Relaxed structures: W2SSe3

The S and Se atoms of W2SSe3 were arranged in different patterns on the sites that they share. All patterns used one cell of 12 atoms with 8 of these sites, and the atoms and the lattice relaxed.

W2SSe3 (Imm2), relaxed in r2SCAN+D3(BJ) (VASP):
{"group": "Imm2", "cell": {"a": 3.266, "b": 25.923, "c": 5.65}, "sites": [["S", "4d", 0, 0.1919, 0.3333], ["Se", "4d", 0, 0.0646, 0.6667], ["Se", "4d", 0, 0.3156, 0.3325], ["Se", "4d", 0, 0.4351, 0.6676], ["W", "2a", 0, 0, 0.3333], ["W", "2b", 0, 0.5, 0.3342], ["W", "4d", 0, 0.25, 0.6662]]}

W2SSe3 (Imm2), relaxed in rev-vdW-DF2 (VASP):
{"group": "Imm2", "cell": {"a": 3.268, "b": 25.964, "c": 5.654}, "sites": [["S", "4d", 0, 0.3086, 0.3334], ["Se", "4d", 0, 0.0656, 0.6676], ["Se", "4d", 0, 0.1837, 0.3325], ["Se", "4d", 0, 0.4346, 0.6666], ["W", "2a", 0, 0, 0.3342], ["W", "2b", 0, 0.5, 0.3331], ["W", "4d", 0, 0.25, 0.6663]]}

W2SSe3 (Cm), relaxed in r2SCAN+D3(BJ) (VASP):
{"group": "Cm", "cell": {"a": 26.485, "b": 3.266, "c": 5.653, "beta": 102.21}, "sites": [["S", "2a", 0.1941, 0, 0.5277], ["S", "2a", 0.4441, 0.5, 0.612], ["Se", "2a", 0.0671, 0.5, 0.2337], ["Se", "2a", 0.0683, 0, 0.7347], ["Se", "2a", 0.188, 0.5, 0.0219], ["Se", "2a", 0.3171, 0.5, 0.1505], ["Se", "2a", 0.3185, 0, 0.6499], ["Se", "2a", 0.4378, 0, 0.1053], ["W", "2a", 0.0026, 0, 0.3395], ["W", "2a", 0.0027, 0.5, 0.8333], ["W", "2a", 0.2527, 0.5, 0.4227], ["W", "2a", 0.2528, 0, 0.9157]]}

W2SSe3 (Cm), relaxed in rev-vdW-DF2 (VASP):
{"group": "Cm", "cell": {"a": 26.52, "b": 3.269, "c": 5.657, "beta": 102.2}, "sites": [["S", "2a", 0.0565, 0, 0.3887], ["S", "2a", 0.3065, 0.5, 0.4727], ["Se", "2a", 0.0629, 0.5, 0.8956], ["Se", "2a", 0.1808, 0.5, 0.3494], ["Se", "2a", 0.1822, 0, 0.8485], ["Se", "2a", 0.3127, 0, 0.9788], ["Se", "2a", 0.431, 0.5, 0.2647], ["Se", "2a", 0.4322, 0, 0.7657], ["W", "2a", 0.2472, 0.5, 0.0842], ["W", "2a", 0.2474, 0, 0.5773], ["W", "2a", 0.4974, 0, 0.1668], ["W", "2a", 0.4975, 0.5, 0.6607]]}

W2SSe3 (C2/m), relaxed in r2SCAN+D3(BJ) (VASP):
{"group": "C2/m", "cell": {"a": 26.489, "b": 3.266, "c": 5.653, "beta": 101.9}, "sites": [["S", "4i", 0.1855, 0.5, 0.3465], ["Se", "4i", 0.0613, 0.5, 0.2265], ["Se", "4i", 0.0627, 0, 0.727], ["Se", "4i", 0.1917, 0, 0.8512], ["W", "4i", 0.1269, 0, 0.4526], ["W", "4i", 0.127, 0.5, 0.9597]]}

W2SSe3 (C2/m), relaxed in rev-vdW-DF2 (VASP):
{"group": "C2/m", "cell": {"a": 26.522, "b": 3.269, "c": 5.658, "beta": 101.85}, "sites": [["S", "4i", 0.186, 0, 0.8463], ["Se", "4i", 0.0606, 0, 0.7255], ["Se", "4i", 0.0619, 0.5, 0.2259], ["Se", "4i", 0.1924, 0.5, 0.351], ["W", "4i", 0.1269, 0.5, 0.9521], ["W", "4i", 0.127, 0, 0.4591]]}

W2SSe3 (P3m1), relaxed in r2SCAN+D3(BJ) (VASP):
{"group": "P3m1", "cell": {"a": 3.265, "c": 12.9}, "sites": [["S", "1c", "2/3", "1/3", 0.3829], ["Se", "1b", "1/3", "2/3", 0.1404], ["Se", "1b", "1/3", "2/3", 0.8803], ["Se", "1c", "2/3", "1/3", 0.6314], ["W", "1b", "1/3", "2/3", 0.5005], ["W", "1c", "2/3", "1/3", 0.0103]]}
